Relaxed structures: Hg6SeS2Te3

Biaxial strain was applied to Hg6SeS2Te3 in the (10-10) plane. Positive strain is tensile. Indices refer to the conventional cell of the ordered crystal (P31m). On the hexagonal axes of the simpler crystal in which Se and S aren't told apart, (10-10) is of the type {11-20}. The atoms and the rest of the lattice relaxed, so that the only stress is the imposed one.

Hg6SeS2Te3 (P31m), -0.75% biaxial strain in the (10-10) plane, relaxed in PBEsol:
{"group": "Cm", "cell": {"a": 7.573, "b": 13.337, "c": 7.183, "beta": 90.0}, "sites": [["Hg", "2a", 0.0026, 0, 0.01], ["Hg", "2a", 0.3393, 0, 0.4802], ["Hg", "4b", 0.0018, 0.3332, 0.0287], ["Hg", "4b", 0.3261, 0.3281, 0.4806], ["S", "4b", 0.4962, 0.1665, 0.3803], ["Se", "2a", 0.4955, 0.5, 0.3783], ["Te", "2a", 0.3426, 0, 0.8714], ["Te", "4b", 0.3359, 0.3314, 0.8716]]}

Hg6SeS2Te3 (P31m), -1.5% biaxial strain in the (10-10) plane, relaxed in PBEsol:
{"group": "Cm", "cell": {"a": 7.515, "b": 13.46, "c": 7.129, "beta": 90.0}, "sites": [["Hg", "2a", 0.0075, 0, 0.0102], ["Hg", "2a", 0.3337, 0, 0.4788], ["Hg", "4b", 0.0058, 0.333, 0.0276], ["Hg", "4b", 0.3215, 0.3275, 0.4796], ["S", "4b", 0.4905, 0.1663, 0.3812], ["Se", "2a", 0.4888, 0.5, 0.38], ["Te", "2a", 0.3494, 0, 0.8719], ["Te", "4b", 0.3425, 0.3318, 0.8721]]}

Hg6SeS2Te3 (P31m), -2.25% biaxial strain in the (10-10) plane, relaxed in PBEsol:
{"group": "Cm", "cell": {"a": 7.458, "b": 13.58, "c": 7.074, "beta": 90.0}, "sites": [["Hg", "2a", 0.0143, 0, 0.0111], ["Hg", "2a", 0.3264, 0, 0.4778], ["Hg", "4b", 0.0114, 0.3327, 0.0268], ["Hg", "4b", 0.3153, 0.3268, 0.4789], ["S", "4b", 0.4834, 0.1661, 0.3818], ["Se", "2a", 0.4806, 0.5, 0.3814], ["Te", "2a", 0.3578, 0, 0.872], ["Te", "4b", 0.3505, 0.3322, 0.8723]]}

Hg6SeS2Te3 (P31m), -2.25% biaxial strain in the (10-10) plane, other dimensions held, relaxed in PBEsol:
{"group": "Cm", "cell": {"a": 7.458, "b": 13.215, "c": 7.074, "beta": 90.0}, "sites": [["Hg", "2a", 0.0047, 0, 0.0107], ["Hg", "2a", 0.3377, 0, 0.4778], ["Hg", "4b", 0.0029, 0.3329, 0.0292], ["Hg", "4b", 0.3247, 0.3278, 0.4786], ["S", "4b", 0.4936, 0.1663, 0.3824], ["Se", "2a", 0.4924, 0.5, 0.3806], ["Te", "2a", 0.3459, 0, 0.8707], ["Te", "4b", 0.3384, 0.3317, 0.8709]]}
